Relaxed structures: Ru3Rh

In Ru3Rh, every Ru atom was replaced by Mo, Ag or Pt. Each began in the structure of Ru3Rh, and the atoms and the lattice relaxed within its symmetry.

Ru3Rh (P63/mmc), relaxed in r2SCAN+SOC:
{"group": "P6_3/mmc", "cell": {"a": 5.411, "c": 4.27}, "sites": [["Rh", "2d", "1/3", "2/3", 0.75], ["Ru", "6h", 0.1664, 0.3327, 0.25]]}

Mo3Rh (P63/mmc), unstable to distortion according to a learned potential, relaxed in PBEsol:
{"group": "P6_3/mmc", "cell": {"a": 5.627, "c": 4.349}, "sites": [["Mo", "6h", 0.163, 0.326, 0.25], ["Rh", "2d", "1/3", "2/3", 0.75]]}

Mo3Rh (P63/mmc), unstable to distortion according to a learned potential, relaxed in r2SCAN+SOC:
{"group": "P6_3/mmc", "cell": {"a": 5.676, "c": 4.355}, "sites": [["Mo", "6h", 0.162, 0.324, 0.25], ["Rh", "2d", "1/3", "2/3", 0.75]]}

Ag3Rh (P63/mmc), relaxed in r2SCAN:
{"group": "P6_3/mmc", "cell": {"a": 5.702, "c": 4.649}, "sites": [["Ag", "6h", 0.1684, 0.3368, 0.25], ["Rh", "2d", "1/3", "2/3", 0.75]]}

Ag3Rh (P63/mmc), relaxed in PBEsol:
{"group": "P6_3/mmc", "cell": {"a": 5.642, "c": 4.603}, "sites": [["Ag", "6h", 0.1682, 0.3364, 0.25], ["Rh", "2d", "1/3", "2/3", 0.75]]}

Ag3Rh (P63/mmc), relaxed in r2SCAN+SOC:
{"group": "P6_3/mmc", "cell": {"a": 5.695, "c": 4.653}, "sites": [["Ag", "6h", 0.1684, 0.3368, 0.25], ["Rh", "2d", "1/3", "2/3", 0.75]]}

Pt3Rh (P63/mmc), relaxed in r2SCAN:
{"group": "P6_3/mmc", "cell": {"a": 5.449, "c": 4.668}, "sites": [["Pt", "6h", 0.1676, 0.3352, 0.25], ["Rh", "2d", "1/3", "2/3", 0.75]]}

Pt3Rh (P63/mmc), relaxed in PBEsol:
{"group": "P6_3/mmc", "cell": {"a": 5.434, "c": 4.611}, "sites": [["Pt", "6h", 0.1676, 0.3352, 0.25], ["Rh", "2d", "1/3", "2/3", 0.75]]}

Pt3Rh (P63/mmc), relaxed in r2SCAN+SOC:
{"group": "P6_3/mmc", "cell": {"a": 5.462, "c": 4.644}, "sites": [["Pt", "6h", 0.1676, 0.3352, 0.25], ["Rh", "2d", "1/3", "2/3", 0.75]]}

Mo3Rh (P63/mmc), held on the lattice of Ru3Rh, relaxed in r2SCAN:
{"group": "P6_3/mmc", "cell": {"a": 5.41, "c": 4.269}, "sites": [["Mo", "6h", 0.1643, 0.3287, 0.25], ["Rh", "2d", "1/3", "2/3", 0.75]]}

Mo3Rh (P63/mmc), held on the lattice of Ru3Rh, relaxed in PBEsol:
{"group": "P6_3/mmc", "cell": {"a": 5.384, "c": 4.254}, "sites": [["Mo", "6h", 0.1647, 0.3295, 0.25], ["Rh", "2d", "1/3", "2/3", 0.75]]}

Mo3Rh (P63/mmc), held on the lattice of Ru3Rh, relaxed in r2SCAN+SOC:
{"group": "P6_3/mmc", "cell": {"a": 5.411, "c": 4.27}, "sites": [["Mo", "6h", 0.1644, 0.3288, 0.25], ["Rh", "2d", "1/3", "2/3", 0.75]]}
